Computed properties of Ir2Pt2AlAs (P4mm)

Ir2Pt2AlAs was built from Ir2Pd2AlAs (P4mm; itself made from PdNiGe by substitution) by replacing Pd by Pt.

Method
The geometry is from PBEsol (Quantum ESPRESSO, 50 Ry cutoff) under symmetry constraints. Values from the machine-learned potential PET-MAD-S 1.6, LAK (VASP) and PBE (VASP) follow a separate relaxation.

Computing times, on virtual CPUs of a shared server
Method | k-points | One run
PBEsol (Quantum ESPRESSO) | 9×9×6 | 2.4 min on 2 CPUs
PBE (VASP) | 9×9×6 | not given
LAK (VASP) | 9×9×6 | not given
PET-MAD-S 1.6 | n/a | under 1 s on 1 CPU
One run is the wall time to compute the 6-atom cell from scratch, at fixed geometry with those k-points, plus any analysis of its bands, orbitals and charges, which differs between methods.

A machine-learned potential finds that this structure, once disturbed, distorts and gains at least 82 meV per atom. The density of states is a broadened average over interpolated bands, and can be 20% or more from the value at the Fermi level itself.

Structure
The crystal is tetragonal (P4mm). Its primitive cell in POSCAR format:
Ir2Pt2AlAs
1.0
3.8906 0 0
0 3.8906 0
0 0 6.0944
Al As Pt Ir
1 1 2 2
Direct
0.5 0.5 0.2597
0 0 0.7439
0.5 0.5 0.6504
0 0 0.3501
0.5 0 0.9979
0 0.5 0.9979

Stability
At 0 K, PET-MAD-S 1.6 finds it unstable, with imaginary vibration at the zone centre (down to 26i cm⁻¹).

Properties
Property | PBEsol | PET-MAD-S 1.6 | LAK | PBE
Formation energy (eV/atom) | −0.190 | −0.276 | −0.312 | −0.226
Volume per atom (Å³) | 15.37 | 15.57 | 16.22 | 15.95
Density of states at E_F (states/eV per atom) | 0.65 | n/a | 0.60 | 0.69

It has no band gap in PBEsol, and the states at the Fermi level are mainly Ir d and Pt d.